Relaxed structures: CeO2

Hydrostatic pressure was applied to CeO2. The atoms and the lattice relaxed at each pressure.

CeO2 (Fm-3m), relaxed in r2SCAN (GPAW):
{"group": "Fm-3m", "cell": {"a": 5.445}, "sites": [["Ce", "4a", 0, 0, 0], ["O", "8c", 0.25, 0.25, 0.25]]}

CeO2 (Fm-3m), at 2.5 GPa, relaxed in PBEsol (VASP):
{"group": "Fm-3m", "cell": {"a": 5.375}, "sites": [["Ce", "4a", 0, 0, 0], ["O", "8c", 0.25, 0.25, 0.25]]}

CeO2 (Fm-3m), at 2.5 GPa, relaxed in LDA (GPAW):
{"group": "Fm-3m", "cell": {"a": 5.344}, "sites": [["Ce", "4a", 0, 0, 0], ["O", "8c", 0.25, 0.25, 0.25]]}

CeO2 (Fm-3m), at 2.5 GPa, relaxed in r2SCAN (GPAW):
{"group": "Fm-3m", "cell": {"a": 5.422}, "sites": [["Ce", "4a", 0, 0, 0], ["O", "8c", 0.25, 0.25, 0.25]]}

CeO2 (Fm-3m), at 5 GPa, relaxed in PBEsol (VASP):
{"group": "Fm-3m", "cell": {"a": 5.354}, "sites": [["Ce", "4a", 0, 0, 0], ["O", "8c", 0.25, 0.25, 0.25]]}

CeO2 (Fm-3m), at 5 GPa, relaxed in LDA (GPAW):
{"group": "Fm-3m", "cell": {"a": 5.324}, "sites": [["Ce", "4a", 0, 0, 0], ["O", "8c", 0.25, 0.25, 0.25]]}

CeO2 (Fm-3m), at 5 GPa, relaxed in r2SCAN (GPAW):
{"group": "Fm-3m", "cell": {"a": 5.4}, "sites": [["Ce", "4a", 0, 0, 0], ["O", "8c", 0.25, 0.25, 0.25]]}

CeO2 (Fm-3m), at 10 GPa, relaxed in PBEsol (VASP):
{"group": "Fm-3m", "cell": {"a": 5.314}, "sites": [["Ce", "4a", 0, 0, 0], ["O", "8c", 0.25, 0.25, 0.25]]}

CeO2 (Fm-3m), at 10 GPa, relaxed in LDA (GPAW):
{"group": "Fm-3m", "cell": {"a": 5.287}, "sites": [["Ce", "4a", 0, 0, 0], ["O", "8c", 0.25, 0.25, 0.25]]}

CeO2 (Fm-3m), at 10 GPa, relaxed in r2SCAN (GPAW):
{"group": "Fm-3m", "cell": {"a": 5.36}, "sites": [["Ce", "4a", 0, 0, 0], ["O", "8c", 0.25, 0.25, 0.25]]}
